Computed properties of Ca2FeCoO6 (Fm-3m)

Ca2FeCoO6 was modelled from Sr2FeCoO6 (R-3m) by replacing Sr by Ca.

GPAW relaxed the cell in LDA, with GPAW's LDA PAW data sets, plane waves to 800 eV, Gaussian smearing of 0.1 eV. A copy was also relaxed with the machine-learned potential PET-OMat-S and PBEsol (VASP).

Computing times, on virtual CPUs of a shared server
Method | k-points | One run
LDA (GPAW) | 8×8×8 | 1.9 min on 8 CPUs
PBEsol (VASP) | 8×8×8 | not given
r2SCAN (VASP) | 8×8×8 | not given
PET-OMat-S | n/a | under 1 s on 1 CPU
One run is the wall time to compute the 10-atom cell from scratch, at fixed geometry with those k-points, plus any analysis of its bands, orbitals and charges, which differs between methods.

A machine-learned potential finds that this structure, once disturbed, distorts and gains at least 49 meV per atom. LDA often misses the gap of magnetic compounds like this one. The spins were started parallel, and another order may lie lower.

Method | Formation energy (eV/atom) | Spin moment per atom (μB) | Volume per atom (Å³) | Bulk modulus (GPa)
LDA | −2.183 | 0.52 | 9.88 | n/a
PET-OMat-S | n/a | n/a | 10.98 | 132
PBEsol | −1.952 | 0.53 | 10.18 | n/a

It has no band gap in LDA, and the states at the Fermi level are mainly Co d and O p.

At 0 K, PET-OMat-S finds it unstable, with imaginary vibration at the zone centre (down to 186i cm⁻¹).

The crystal is cubic (Fm-3m). Its primitive cell in JSON:
{"lattice_angstrom": [[-2.5947, 1.498, 4.2371], [0.0, -2.9961, 4.2371], [2.5947, 1.498, 4.2371]], "species": ["O", "O", "O", "O", "O", "O", "Fe", "Co", "Ca", "Ca"], "fractional": [[0.7502, 0.7502, 0.2498], [0.2498, 0.7502, 0.2498], [0.7502, 0.2498, 0.2498], [0.2498, 0.2498, 0.7502], [0.7502, 0.2498, 0.7502], [0.2498, 0.7502, 0.7502], [0.0, 0.0, 0.0], [0.5, 0.5, 0.5], [0.75, 0.75, 0.75], [0.25, 0.25, 0.25]]}